Relaxed structures: Pt2S3

In Pt2S3, one S atom in 18 (site 3 of 3) was replaced by B, P or Se. All runs used one cell of 30 atoms, in which the atoms and the lattice relaxed.

Pt2S3 (C2/m), relaxed in r2SCAN+D3(BJ):
{"group": "C2/m", "cell": {"a": 6.183, "b": 3.57, "c": 16.312, "beta": 97.27}, "sites": [["Pt", "4i", 0.0513, 0, 0.154], ["Pt", "4i", 0.1489, 0, 0.4467], ["S", "4i", 0.0391, 0.5, 0.6173], ["S", "4i", 0.1402, 0.5, 0.9206], ["S", "4i", 0.2431, 0.5, 0.2292]]}

Pt2S3 (C2/m), relaxed in rVV10:
{"group": "C2/m", "cell": {"a": 6.303, "b": 3.64, "c": 16.482, "beta": 97.34}, "sites": [["Pt", "4i", 0.0507, 0, 0.152], ["Pt", "4i", 0.1486, 0, 0.4458], ["S", "4i", 0.0397, 0.5, 0.6191], ["S", "4i", 0.1411, 0.5, 0.9231], ["S", "4i", 0.2427, 0.5, 0.2279]]}

Pt2S3 (C2/m), relaxed in HSE06+D3(BJ):
{"group": "C2/m", "cell": {"a": 6.13, "b": 3.539, "c": 15.473, "beta": 97.6}, "sites": [["Pt", "4i", 0.0505, 0, 0.1514], ["Pt", "4i", 0.1482, 0, 0.4445], ["S", "4i", 0.0408, 0.5, 0.6223], ["S", "4i", 0.142, 0.5, 0.926], ["S", "4i", 0.2433, 0.5, 0.2297]]}

B substituting for S (site 3 of 3) in Pt2S3 (C2/m), 1 in 18, relaxed in r2SCAN+D3(BJ):
30
Lattice="0.0002 6.1343 -0.0003 -5.3126 3.067 0.0003 1.7699 1.0218 16.5181" pbc="T T T"
S 0.001 2.046 1.255
S -1.77 5.112 1.255
S -3.541 8.18 1.265
Pt -1.767 3.069 2.481
Pt -3.541 6.132 2.481
Pt -0.001 6.136 2.481
S -3.54 4.082 3.716
S 0.008 4.094 3.716
S -1.777 7.161 3.716
S -0.001 2.043 6.244
S -1.773 5.111 6.244
Pt -1.78 3.062 7.349
Pt -3.544 6.143 7.349
Pt 0.007 6.128 7.349
B -3.542 8.179 7.598
Pt -3.543 4.061 9.103
Pt 0.022 4.102 9.103
Pt -1.796 7.17 9.103
S -0.001 2.044 10.234
S -1.772 5.111 10.234
S -3.543 8.178 10.227
S -1.773 3.066 12.691
S -3.543 6.135 12.69
S 0.001 6.133 12.69
Pt -3.543 4.089 13.92
Pt -0.001 4.089 13.92
Pt -1.771 7.156 13.92
S -0.001 2.044 15.147
S -1.772 5.111 15.147
S -3.542 8.179 15.143

B substituting for S (site 3 of 3) in Pt2S3 (C2/m), 1 in 18, relaxed in rVV10:
30
Lattice="0.0007 6.2573 -0.0013 -5.4193 3.1281 0.0013 1.801 1.0398 16.5681" pbc="T T T"
S 0.003 2.087 1.227
S -1.803 5.216 1.227
S -3.609 8.344 1.236
Pt -1.8 3.132 2.471
Pt -3.609 6.256 2.471
Pt 0.001 6.261 2.47
S -3.609 4.165 3.729
S 0.011 4.178 3.728
S -1.809 7.306 3.728
S -0.005 2.081 6.222
S -1.813 5.212 6.222
Pt -1.835 3.112 7.335
Pt 0.019 6.239 7.336
Pt -3.619 6.282 7.337
B -3.616 8.341 7.443
Pt -3.618 4.144 9.141
Pt 0.014 4.18 9.142
Pt -1.832 7.309 9.14
S -0.005 2.082 10.282
S -1.812 5.212 10.282
S -3.618 8.339 10.274
S -1.813 3.125 12.759
S -3.618 6.255 12.759
S -0.003 6.253 12.758
Pt -3.618 4.168 14.012
Pt -0.005 4.168 14.011
Pt -1.811 7.297 14.011
S -0.005 2.083 15.256
S -1.811 5.211 15.256
S -3.617 8.34 15.253

B substituting for S (site 3 of 3) in Pt2S3 (C2/m), 1 in 18, relaxed in HSE06+D3(BJ):
30
Lattice="0.0002 6.0819 0.0011 -5.2672 3.0408 -0.0011 1.761 1.0167 15.6336" pbc="T T T"
S -0.001 2.027 1.089
S -1.757 5.067 1.089
S -3.513 8.108 1.105
Pt -1.755 3.041 2.296
Pt -3.513 6.077 2.296
Pt -0.005 6.083 2.297
S -3.514 4.04 3.518
S 0.008 4.059 3.517
S -1.769 7.1 3.519
S 0.006 2.029 5.809
S -1.751 5.072 5.809
Pt -1.759 3.039 6.91
Pt -3.507 6.097 6.91
Pt 0.016 6.078 6.911
B -3.504 8.113 7.313
Pt -3.507 4.037 8.638
Pt 0.022 4.067 8.642
Pt -1.768 7.108 8.639
S -3.507 8.112 9.742
S 0.004 2.029 9.786
S -1.752 5.071 9.786
S -1.754 3.042 11.999
S -3.507 6.087 11.998
S 0.007 6.083 11.999
Pt -3.507 4.057 13.212
Pt 0.004 4.057 13.213
Pt -1.751 7.097 13.213
S 0.003 2.03 14.42
S -1.752 5.07 14.42
S -3.507 8.111 14.411

P substituting for S (site 3 of 3) in Pt2S3 (C2/m), 1 in 18, relaxed in r2SCAN+D3(BJ):
30
Lattice="0.0009 6.1881 -0.0023 -5.3595 3.0933 0.0023 1.777 1.026 16.1418" pbc="T T T"
S 0.005 2.065 1.277
S -1.781 5.159 1.277
S -3.567 8.253 1.285
Pt -1.779 3.098 2.486
Pt -3.567 6.188 2.486
Pt 0.004 6.193 2.483
S -3.566 4.115 3.706
S 0.019 4.136 3.703
S -1.791 7.23 3.704
S -0.01 2.056 6.094
S -1.797 5.151 6.094
P -3.584 8.243 6.371
Pt -1.775 3.1 7.181
Pt -3.583 6.156 7.185
Pt -0.032 6.195 7.183
Pt -3.582 4.104 8.928
Pt 0.003 4.127 8.925
Pt -1.809 7.222 8.926
S -0.009 2.057 9.973
S -1.796 5.152 9.973
S -3.583 8.244 9.962
S -1.795 3.089 12.447
S -3.581 6.183 12.447
S -0.008 6.183 12.444
Pt -3.581 4.121 13.663
Pt -0.008 4.121 13.661
Pt -1.793 7.214 13.661
S -0.007 2.059 14.868
S -1.793 5.152 14.868
S -3.579 8.246 14.867

P substituting for S (site 3 of 3) in Pt2S3 (C2/m), 1 in 18, relaxed in rVV10:
30
Lattice="0.0011 6.3063 -0.0033 -5.462 3.1522 0.0033 1.8066 1.043 16.3346" pbc="T T T"
S 0.007 2.105 1.254
S -1.814 5.259 1.254
S -3.634 8.411 1.26
Pt -1.811 3.158 2.484
Pt -3.633 6.308 2.484
Pt 0.007 6.312 2.481
S -3.632 4.195 3.729
S 0.021 4.216 3.725
S -1.822 7.369 3.725
S -0.014 2.092 6.15
S -1.836 5.247 6.15
P -3.658 8.397 6.398
Pt -1.822 3.152 7.255
Pt -3.657 6.279 7.261
Pt -0.03 6.305 7.258
Pt -0.004 4.201 9.048
Pt -1.846 7.356 9.048
Pt -3.655 4.182 9.051
S -0.013 2.093 10.127
S -1.835 5.248 10.127
S -3.656 8.399 10.101
S -1.832 3.146 12.616
S -3.652 6.299 12.615
S -0.01 6.299 12.612
Pt -3.652 4.198 13.856
Pt -0.01 4.198 13.853
Pt -1.83 7.35 13.853
S -0.01 2.097 15.082
S -1.83 5.249 15.082
S -3.65 8.402 15.079

P substituting for S (site 3 of 3) in Pt2S3 (C2/m), 1 in 18, relaxed in HSE06+D3(BJ):
30
Lattice="-0.0004 6.1306 0.0002 -5.309 3.0656 -0.0002 1.7707 1.0223 15.3355" pbc="T T T"
S 0 2.044 1.133
S -1.77 5.109 1.133
S -3.539 8.175 1.143
Pt -1.767 3.067 2.322
Pt -3.539 6.128 2.322
Pt -0.003 6.132 2.322
S -3.539 4.071 3.528
S 0.015 4.096 3.528
S -1.784 7.161 3.528
S 0 2.044 5.714
S -1.769 5.109 5.714
P -3.539 8.175 5.977
Pt -1.745 3.08 6.797
Pt -3.539 6.103 6.797
Pt -0.024 6.145 6.797
Pt -3.539 4.072 8.517
Pt 0.014 4.096 8.517
Pt -1.783 7.161 8.517
S -3.539 8.175 9.535
S 0.001 2.044 9.561
S -1.769 5.11 9.561
S -1.769 3.066 11.812
S -3.539 6.131 11.811
S 0 6.131 11.812
Pt -3.539 4.088 13.012
Pt 0 4.087 13.013
Pt -1.769 7.152 13.013
S 0 2.044 14.2
S -1.769 5.108 14.2
S -3.539 8.175 14.198

Se substituting for S (site 3 of 3) in Pt2S3 (C2/m), 1 in 18, relaxed in r2SCAN+D3(BJ):
30
Lattice="-0.0001 6.1987 0.0004 -5.3682 3.0995 -0.0004 1.7911 1.0341 16.2011" pbc="T T T"
S 0 2.066 1.259
S -1.789 5.166 1.259
S -3.578 8.265 1.252
Pt -1.791 3.099 2.459
Pt -3.579 6.201 2.459
Pt 0.002 6.198 2.46
S -3.579 4.135 3.673
S -0.002 4.131 3.673
S -1.787 7.231 3.673
Se -3.578 8.266 6.075
S 0.001 2.067 6.23
S -1.789 5.166 6.23
Pt -1.758 3.118 7.275
Pt -3.578 6.164 7.275
Pt -0.03 6.217 7.275
Pt -3.578 4.121 8.996
Pt 0.011 4.139 8.996
Pt -1.799 7.238 8.996
S 0.001 2.067 10.016
S -1.789 5.166 10.016
S -3.578 8.265 10.031
S -1.787 3.101 12.506
S -3.577 6.199 12.506
S 0.001 6.2 12.507
Pt -3.577 4.133 13.719
Pt 0.002 4.133 13.719
Pt -1.788 7.233 13.719
S 0.001 2.067 14.921
S -1.788 5.167 14.921
S -3.577 8.266 14.921

Se substituting for S (site 3 of 3) in Pt2S3 (C2/m), 1 in 18, relaxed in rVV10:
30
Lattice="-0.0003 6.3208 0.0006 -5.4738 3.1607 -0.0006 1.827 1.0548 16.3933" pbc="T T T"
S 0 2.107 1.241
S -1.824 5.268 1.241
S -3.649 8.428 1.234
Pt -1.826 3.16 2.462
Pt -3.649 6.323 2.462
Pt 0.002 6.32 2.463
S -3.649 4.216 3.7
S -0.002 4.213 3.7
S -1.823 7.373 3.7
Se -3.648 8.429 6.117
S 0.001 2.108 6.281
S -1.824 5.268 6.281
Pt -1.79 3.18 7.35
Pt -3.648 6.283 7.35
Pt -0.032 6.341 7.351
Pt -3.648 4.2 9.115
Pt 0.013 4.222 9.116
Pt -1.836 7.382 9.116
S 0.001 2.108 10.16
S -1.824 5.268 10.16
S -3.648 8.429 10.177
S -1.822 3.162 12.67
S -3.647 6.322 12.671
S 0.002 6.323 12.671
Pt -3.647 4.215 13.906
Pt 0.002 4.215 13.907
Pt -1.823 7.376 13.907
S 0.002 2.108 15.129
S -1.823 5.269 15.129
S -3.647 8.429 15.129

Se substituting for S (site 3 of 3) in Pt2S3 (C2/m), 1 in 18, relaxed in HSE06+D3(BJ):
30
Lattice="-0.0001 6.1446 0.0004 -5.3213 3.0723 -0.0004 1.7755 1.0251 15.3771" pbc="T T T"
S 0 2.048 1.123
S -1.774 5.121 1.123
S -3.548 8.193 1.116
Pt -1.775 3.071 2.303
Pt -3.548 6.147 2.303
Pt 0.002 6.144 2.304
S -3.548 4.099 3.502
S -0.003 4.095 3.502
S -1.772 7.167 3.502
Se -3.546 8.194 5.699
S 0.001 2.049 5.829
S -1.773 5.121 5.829
Pt -1.739 3.092 6.872
Pt -3.547 6.106 6.872
Pt -0.033 6.165 6.872
Pt -3.547 4.081 8.57
Pt 0.014 4.105 8.57
Pt -1.786 7.177 8.57
S 0.001 2.049 9.577
S -1.773 5.121 9.577
S -3.547 8.193 9.601
S -1.771 3.074 11.856
S -3.546 6.145 11.857
S 0.001 6.146 11.857
Pt -3.546 4.097 13.054
Pt 0.002 4.097 13.055
Pt -1.772 7.17 13.055
S 0.001 2.049 14.236
S -1.772 5.121 14.236
S -3.546 8.194 14.236
